Magnetic moments of EuPrCuS3 (Pnma)

The starting structure is Materials Project mp-1191152.

Method
VASP relaxed the atoms and the lattice in PBE+U, with PBE PAW potentials (S, Cu, Pr_3, Eu), a 520 eV cutoff, Gaussian smearing of 0.05 eV, U = 6 eV on Eu f and 2×6×2 k-points along the computed cell's own vectors. The spins are collinear and spin–orbit coupling is left out, so no moment has an orbital part. An atom's moment is the part within a sphere round it, so the atoms' moments needn't add up to the cell's. In a test, a search of spin orders like the one below ended with antiparallel spins for three in four known antiferromagnets, and with parallel ones for seven in eight ferromagnets.

Computing times, on virtual CPUs of a shared Intel Xeon server
Method | k-points | Work | Runs | Total CPU time
PBE+U (VASP) | 2×6×2 | 1 cell of 24 atoms, relaxed | 4 | 20 h
A total includes any relaxation, mostly from another method's geometry, and further runs for band edges, spin states, other properties or references, whose cells and meshes can differ.

The 4f electrons of Pr are frozen in the core, as in Pr³⁺, so no computed moment includes theirs. By Hund's rules the free ion has 3.2 μB, from spin and orbit together, and a crystal's field can lower that. The PBE+U formation energy is against the pure elements, each relaxed by the same method. It includes the fitted corrections of Wang et al. (2021) that the Materials Project uses: −0.503 eV for each S. In a test on known compounds, such values lay typically 0.05 eV per atom from measured enthalpies, and over 0.18 in one case of ten. It doesn't show whether the crystal is stable against other compounds.

Structure
The crystal is orthorhombic, Pnma (No. 62), with a = 11.173 Å, b = 4.099 Å, c = 11.546 Å. These and the sites are of the conventional cell, and the computed one has 24 atoms.

Element | Site | Position | Spin moment in PBE+U, without the 4f electrons of Pr (μB)
S | 4c | 0.2229, 1/4, 0.3069 | −0.02
S | 4c | 0.1153, 3/4, 0.0594 | −0.01
S | 4c | 0.0493, 1/4, 0.6409 | −0.02
Cu | 4c | 0.2433, 1/4, 0.7138 | −0.01
Pr | 4c | 0.4872, 1/4, 0.3174 | 0.00
Eu | 4c | 0.1815, 3/4, 0.4941 | 6.73

Results
Property | Method and value
Net spin moment of the 24-atom cell, without the 4f electrons of Pr | PBE+U gives 28.00 μB
Formation energy | PBE+U gives −1.899 eV/atom
Volume | PBE+U gives 22.03 Å³ per atom

In PBE+U the state given has parallel spins, and a gap at the computed k-points. Its spins started with sizes of 1 μB on Cu and 7 μB on Eu. The crystal was first relaxed from a start with parallel spins, and two other patterns of signs were then tried at that geometry. The first state is the one given. The nearest other had antiparallel spins that cancel, and lay within 1 meV per atom of Eu of it, above or below. So small a difference leaves the true order open. The relaxation kept the symmetry of the atoms and their starting spins. Any distortions of under 0.02 Å were then averaged out.

Experiment
The measured lattice constant b is 4.07101 Å (Ruseikina, 2011), while PBE+U gives 4.099 Å. The measured lattice constant a is 11.0819 Å (Ruseikina, 2011), while PBE+U gives 11.173 Å. The measured lattice constant c is 11.4459 Å (Ruseikina, 2011), while PBE+U gives 11.546 Å.